Relaxed structures: Sr2AuSb

One point defect at a time was put into Sr2AuSb: Sr vacancy; Au vacancy. The perfect cell has 32 atoms. Its lattice was held, and the atoms relaxed.

Sr2AuSb (Fm-3m), relaxed in r2SCAN+D4:
{"group": "Fm-3m", "cell": {"a": 7.85}, "sites": [["Au", "4a", 0, 0, 0], ["Sb", "4b", 0, 0, 0.5], ["Sr", "8c", 0.25, 0.25, 0.25]]}

A neutral Sr vacancy in Sr2AuSb (Fm-3m), 32-atom cell, relaxed in r2SCAN:
{"group": "F-43m", "cell": {"a": 15.765}, "sites": [["Au", "16e", 0.1249, 0.1249, 0.6249], ["Au", "16e", 0.1335, 0.1335, 0.1335], ["Sb", "16e", 0.1232, 0.1232, 0.3768], ["Sb", "16e", 0.1269, 0.1269, 0.8731], ["Sr", "4b", 0, 0, 0.5], ["Sr", "4c", 0.25, 0.25, 0.25], ["Sr", "4d", 0.25, 0.25, 0.75], ["Sr", "24f", 0, 0, 0.2365], ["Sr", "24g", 0.0007, 0.25, 0.75]]}

A neutral Sr vacancy in Sr2AuSb (Fm-3m), 32-atom cell, relaxed in PBEsol:
{"group": "F-43m", "cell": {"a": 15.527}, "sites": [["Au", "16e", 0.1246, 0.1246, 0.6246], ["Au", "16e", 0.1332, 0.1332, 0.1332], ["Sb", "16e", 0.1234, 0.1234, 0.3766], ["Sb", "16e", 0.1266, 0.1266, 0.8734], ["Sr", "4b", 0, 0, 0.5], ["Sr", "4c", 0.25, 0.25, 0.25], ["Sr", "4d", 0.25, 0.25, 0.75], ["Sr", "24f", 0, 0, 0.2378], ["Sr", "24g", 0.0007, 0.25, 0.75]]}

A neutral Sr vacancy in Sr2AuSb (Fm-3m), 32-atom cell, relaxed in r2SCAN+D4:
{"group": "F-43m", "cell": {"a": 15.701}, "sites": [["Au", "16e", 0.1249, 0.1249, 0.6249], ["Au", "16e", 0.1332, 0.1332, 0.1332], ["Sb", "16e", 0.1232, 0.1232, 0.3768], ["Sb", "16e", 0.1267, 0.1267, 0.8733], ["Sr", "4b", 0, 0, 0.5], ["Sr", "4c", 0.25, 0.25, 0.25], ["Sr", "4d", 0.25, 0.25, 0.75], ["Sr", "24f", 0, 0, 0.2368], ["Sr", "24g", 0.0007, 0.25, 0.75]]}

A neutral Au vacancy in Sr2AuSb (Fm-3m), 32-atom cell, spin-polarized, relaxed in r2SCAN:
{"group": "Fm-3m", "cell": {"a": 15.765}, "sites": [["Au", "4b", 0, 0, 0.5], ["Au", "24d", 0, 0.25, 0.25], ["Sb", "8c", 0.25, 0.25, 0.25], ["Sb", "24e", 0, 0, 0.2465], ["Sr", "32f", 0.1242, 0.1242, 0.3758], ["Sr", "32f", 0.127, 0.127, 0.127]]}

A neutral Au vacancy in Sr2AuSb (Fm-3m), 32-atom cell, spin-polarized, relaxed in PBEsol:
{"group": "Fm-3m", "cell": {"a": 15.527}, "sites": [["Au", "4b", 0, 0, 0.5], ["Au", "24d", 0, 0.25, 0.25], ["Sb", "8c", 0.25, 0.25, 0.25], ["Sb", "24e", 0, 0, 0.2463], ["Sr", "32f", 0.1242, 0.1242, 0.3758], ["Sr", "32f", 0.1277, 0.1277, 0.1277]]}

A neutral Au vacancy in Sr2AuSb (Fm-3m), 32-atom cell, spin-polarized, relaxed in r2SCAN+D4:
{"group": "Fm-3m", "cell": {"a": 15.701}, "sites": [["Au", "4b", 0, 0, 0.5], ["Au", "24d", 0, 0.25, 0.25], ["Sb", "8c", 0.25, 0.25, 0.25], ["Sb", "24e", 0, 0, 0.2466], ["Sr", "32f", 0.1242, 0.1242, 0.3758], ["Sr", "32f", 0.1269, 0.1269, 0.1269]]}
